Relaxed structures: Hf2MnCo3

One point defect at a time was put into Hf2MnCo3: Mn vacancy; Co vacancy; Hf vacancy. The perfect cell has 24 atoms. Its lattice was held, and the atoms relaxed.

A neutral Mn vacancy in Hf2MnCo3 (R-3m), 24-atom cell, spin-polarized, relaxed in PBEsol:
{"group": "R-3m", "cell": {"a": 9.768, "c": 11.532}, "sites": [["Co", "18g", 0, 0.2515, 0.5], ["Co", "18h", 0.0816, 0.1633, 0.1666], ["Hf", "6c", 0, 0, 0.3745], ["Hf", "18h", 0.0009, 0.5005, 0.6261], ["Mn", "9e", 0, 0.5, 0]]}

A neutral Mn vacancy in Hf2MnCo3 (R-3m), 24-atom cell, spin-polarized, relaxed in r2SCAN (doubtful):
{"group": "R-3m", "cell": {"a": 9.896, "c": 11.928}, "sites": [["Co", "18g", 0, 0.2511, 0.5], ["Co", "18h", 0.0804, 0.1608, 0.1641], ["Hf", "6c", 0, 0, 0.3746], ["Hf", "18h", 0.001, 0.5005, 0.625], ["Mn", "9e", 0, 0.5, 0]]}

A neutral Co vacancy in Hf2MnCo3 (R-3m), 24-atom cell, spin-polarized, relaxed in PBEsol:
{"group": "C2/m", "cell": {"a": 9.535, "b": 9.768, "c": 6.825, "beta": 91.98}, "sites": [["Co", "2a", 0, 0, 0], ["Co", "4f", 0.25, 0.25, 0.5], ["Co", "8j", 0.1244, 0.3753, 0.7505], ["Co", "8j", 0.1268, 0.1247, 0.7515], ["Hf", "4i", 0.1184, 0.5, 0.3681], ["Hf", "4i", 0.1254, 0, 0.3786], ["Hf", "8j", 0.127, 0.2463, 0.1262], ["Mn", "4h", 0, 0.249, 0.5], ["Mn", "4i", 0.247, 0.5, 0.9952]]}

A neutral Co vacancy in Hf2MnCo3 (R-3m), 24-atom cell, spin-polarized, relaxed in r2SCAN (doubtful):
{"group": "C2/m", "cell": {"a": 9.792, "b": 9.896, "c": 6.961, "beta": 90.86}, "sites": [["Co", "2a", 0, 0, 0], ["Co", "4f", 0.25, 0.25, 0.5], ["Co", "8j", 0.1193, 0.3768, 0.7541], ["Co", "8j", 0.1264, 0.1255, 0.7492], ["Hf", "4i", 0.1229, 0.5, 0.3763], ["Hf", "4i", 0.1244, 0, 0.3768], ["Hf", "8j", 0.1273, 0.2451, 0.1271], ["Mn", "4h", 0, 0.2501, 0.5], ["Mn", "4i", 0.2469, 0.5, 0.0008]]}

A neutral Hf vacancy in Hf2MnCo3 (R-3m), 24-atom cell, spin-polarized, relaxed in PBEsol:
{"group": "R3m", "cell": {"a": 9.768, "c": 11.532}, "sites": [["Co", "9b", 0.0814, 0.1628, 0.1677], ["Co", "9b", 0.1657, 0.0829, 0.8374], ["Co", "18c", 0.0767, 0.4076, 0.1632], ["Hf", "3a", 0, 0, 0.4166], ["Hf", "9b", 0.0316, 0.5158, 0.3639], ["Hf", "9b", 0.1688, 0.3376, 0.9588], ["Mn", "3a", 0, 0, 0.0018], ["Mn", "9b", 0.0053, 0.5027, 0.9976]]}

A neutral Hf vacancy in Hf2MnCo3 (R-3m), 24-atom cell, spin-polarized, relaxed in r2SCAN (doubtful):
{"group": "R3m", "cell": {"a": 9.896, "c": 11.928}, "sites": [["Co", "9b", 0.0804, 0.1609, 0.1678], ["Co", "9b", 0.1653, 0.0827, 0.833], ["Co", "18c", 0.0787, 0.4074, 0.1653], ["Hf", "3a", 0, 0, 0.417], ["Hf", "9b", 0.0355, 0.5177, 0.362], ["Hf", "9b", 0.1669, 0.3338, 0.9579], ["Mn", "3a", 0, 0, 0.9987], ["Mn", "9b", 0.0094, 0.5047, 0.0014]]}
